Relaxed structures: TiNi3

The crystal structure of TiNi3 was changed from P63/mmc to Pm-3m, I4/mmm or Pmmn. The composition was held, and the atoms and the lattice relaxed within each structure's symmetry.

TiNi3 (P63/mmc), relaxed in r2SCAN (VASP):
{"group": "P6_3/mmc", "cell": {"a": 5.056, "c": 8.242}, "sites": [["Ni", "6g", 0, 0.5, 0], ["Ni", "6h", 0.1723, 0.3446, 0.75], ["Ti", "2a", 0, 0, 0], ["Ti", "2c", "1/3", "2/3", 0.25]]}

TiNi3 (P63/mmc), relaxed in BEEF-vdW (VASP):
{"group": "P6_3/mmc", "cell": {"a": 5.121, "c": 8.36}, "sites": [["Ni", "6g", 0, 0.5, 0], ["Ni", "6h", 0.1714, 0.3427, 0.75], ["Ti", "2a", 0, 0, 0], ["Ti", "2c", "1/3", "2/3", 0.25]]}

TiNi3 (P63/mmc), relaxed in LDA (SIESTA):
{"group": "P6_3/mmc", "cell": {"a": 4.979, "c": 8.126}, "sites": [["Ni", "6g", 0, 0.5, 0], ["Ni", "6h", 0.172, 0.344, 0.75], ["Ti", "2a", 0, 0, 0], ["Ti", "2c", "1/3", "2/3", 0.25]]}

TiNi3 (Pm-3m), relaxed in BEEF-vdW (VASP):
{"group": "Pm-3m", "cell": {"a": 3.622}, "sites": [["Ni", "3c", 0, 0.5, 0.5], ["Ti", "1a", 0, 0, 0]]}

TiNi3 (I4/mmm), relaxed in BEEF-vdW (VASP):
{"group": "I4/mmm", "cell": {"a": 3.614, "c": 7.318}, "sites": [["Ni", "2b", 0, 0, 0.5], ["Ni", "4d", 0, 0.5, 0.25], ["Ti", "2a", 0, 0, 0]]}

TiNi3 (I4/mmm), relaxed in LDA (SIESTA):
{"group": "I4/mmm", "cell": {"a": 3.514, "c": 7.105}, "sites": [["Ni", "2b", 0, 0, 0.5], ["Ni", "4d", 0, 0.5, 0.25], ["Ti", "2a", 0, 0, 0]]}

TiNi3 (Pmmn), relaxed in BEEF-vdW (VASP):
{"group": "Pmmn", "origin": 2, "cell": {"a": 4.128, "b": 5.125, "c": 4.52}, "sites": [["Ni", "2b", 0.25, 0.75, 0.1839], ["Ni", "4e", 0.25, 0.0025, 0.6641], ["Ti", "2a", 0.25, 0.25, 0.1563]]}

TiNi3 (Pmmn), relaxed in LDA (SIESTA):
{"group": "Pmmn", "origin": 2, "cell": {"a": 4.011, "b": 4.978, "c": 4.395}, "sites": [["Ni", "2b", 0.25, 0.75, 0.186], ["Ni", "4e", 0.25, 0.0027, 0.6636], ["Ti", "2a", 0.25, 0.25, 0.1564]]}
